Relaxed structures: ScBP2

In ScBP2, every Sc atom was replaced by Ga or In. Each began in the structure of ScBP2, and the atoms and the lattice relaxed within its symmetry.

ScBP2 (P-3m1), unstable to distortion according to a learned potential, relaxed in r2SCAN:
{"group": "P-3m1", "cell": {"a": 3.294, "c": 12.876}, "sites": [["B", "2d", "1/3", "2/3", 0.2612], ["P", "1a", 0, 0, 0], ["P", "1b", 0, 0, 0.5], ["P", "2c", 0, 0, 0.3087], ["Sc", "2d", "1/3", "2/3", 0.8707]]}

ScBP2 (P-3m1), unstable to distortion according to a learned potential, relaxed in PBEsol:
{"group": "P-3m1", "cell": {"a": 3.265, "c": 12.743}, "sites": [["B", "2d", "1/3", "2/3", 0.2619], ["P", "1a", 0, 0, 0], ["P", "1b", 0, 0, 0.5], ["P", "2c", 0, 0, 0.3089], ["Sc", "2d", "1/3", "2/3", 0.8701]]}

GaBP2 (P-3m1), unstable to distortion according to a learned potential, relaxed in r2SCAN:
{"group": "P-3m1", "cell": {"a": 3.224, "c": 12.88}, "sites": [["B", "2d", "1/3", "2/3", 0.2687], ["Ga", "2d", "1/3", "2/3", 0.8764], ["P", "1a", 0, 0, 0], ["P", "1b", 0, 0, 0.5], ["P", "2c", 0, 0, 0.3157]]}

GaBP2 (P-3m1), unstable to distortion according to a learned potential, relaxed in PBEsol:
{"group": "P-3m1", "cell": {"a": 3.193, "c": 12.827}, "sites": [["B", "2d", "1/3", "2/3", 0.2671], ["Ga", "2d", "1/3", "2/3", 0.873], ["P", "1a", 0, 0, 0], ["P", "1b", 0, 0, 0.5], ["P", "2c", 0, 0, 0.3163]]}

InBP2 (P-3m1), unstable to distortion according to a learned potential, relaxed in r2SCAN:
{"group": "P-3m1", "cell": {"a": 3.173, "c": 15.832}, "sites": [["B", "2d", "1/3", "2/3", 0.3174], ["In", "2d", "1/3", "2/3", 0.852], ["P", "1a", 0, 0, 0], ["P", "1b", 0, 0, 0.5], ["P", "2c", 0, 0, 0.3439]]}

InBP2 (P-3m1), unstable to distortion according to a learned potential, relaxed in PBEsol:
{"group": "P-3m1", "cell": {"a": 3.159, "c": 15.116}, "sites": [["B", "2d", "1/3", "2/3", 0.3067], ["In", "2d", "1/3", "2/3", 0.8478], ["P", "1a", 0, 0, 0], ["P", "1b", 0, 0, 0.5], ["P", "2c", 0, 0, 0.3407]]}

InBP2 (P-3m1), held on the lattice of ScBP2, relaxed in r2SCAN:
{"group": "P-3m1", "cell": {"a": 3.295, "c": 12.874}, "sites": [["B", "2d", "1/3", "2/3", 0.2803], ["In", "2d", "1/3", "2/3", 0.8646], ["P", "1a", 0, 0, 0], ["P", "1b", 0, 0, 0.5], ["P", "2c", 0, 0, 0.3273]]}

InBP2 (P-3m1), held on the lattice of ScBP2, relaxed in PBEsol:
{"group": "P-3m1", "cell": {"a": 3.265, "c": 12.745}, "sites": [["B", "2d", "1/3", "2/3", 0.2801], ["In", "2d", "1/3", "2/3", 0.8627], ["P", "1a", 0, 0, 0], ["P", "1b", 0, 0, 0.5], ["P", "2c", 0, 0, 0.3274]]}
